Relaxed structures: HfSn3O8

Hydrostatic pressure was applied to HfSn3O8. The atoms and the lattice relaxed at each pressure.

HfSn3O8 (Pmmm), at 1.5 GPa, relaxed in PBEsol (GPAW):
{"group": "Pmmm", "cell": {"a": 3.539, "b": 5.059, "c": 7.232}, "sites": [["Hf", "1h", 0.5, 0.5, 0.5], ["O", "2m", 0, 0.2493, 0], ["O", "2n", 0, 0.2491, 0.5], ["O", "4v", 0.5, 0.2512, 0.2502], ["Sn", "1f", 0.5, 0.5, 0], ["Sn", "2q", 0, 0, 0.2494]]}

HfSn3O8 (Pmmm), at 3 GPa, relaxed in PBEsol (GPAW):
{"group": "Pmmm", "cell": {"a": 3.533, "b": 5.049, "c": 7.214}, "sites": [["Hf", "1h", 0.5, 0.5, 0.5], ["O", "2m", 0, 0.2493, 0], ["O", "2n", 0, 0.249, 0.5], ["O", "4v", 0.5, 0.2512, 0.2501], ["Sn", "1f", 0.5, 0.5, 0], ["Sn", "2q", 0, 0, 0.2494]]}

HfSn3O8 (Pmmm), at 4.5 GPa, relaxed in PBEsol (GPAW):
{"group": "Pmmm", "cell": {"a": 3.526, "b": 5.038, "c": 7.197}, "sites": [["Hf", "1h", 0.5, 0.5, 0.5], ["O", "2m", 0, 0.2493, 0], ["O", "2n", 0, 0.2488, 0.5], ["O", "4v", 0.5, 0.2512, 0.25], ["Sn", "1f", 0.5, 0.5, 0], ["Sn", "2q", 0, 0, 0.2493]]}

HfSn3O8 (Pmmm), at 6 GPa, relaxed in PBEsol (GPAW):
{"group": "Pmmm", "cell": {"a": 3.52, "b": 5.028, "c": 7.182}, "sites": [["Hf", "1h", 0.5, 0.5, 0.5], ["O", "2m", 0, 0.2493, 0], ["O", "2n", 0, 0.2487, 0.5], ["O", "4v", 0.5, 0.2511, 0.2499], ["Sn", "1f", 0.5, 0.5, 0], ["Sn", "2q", 0, 0, 0.2493]]}
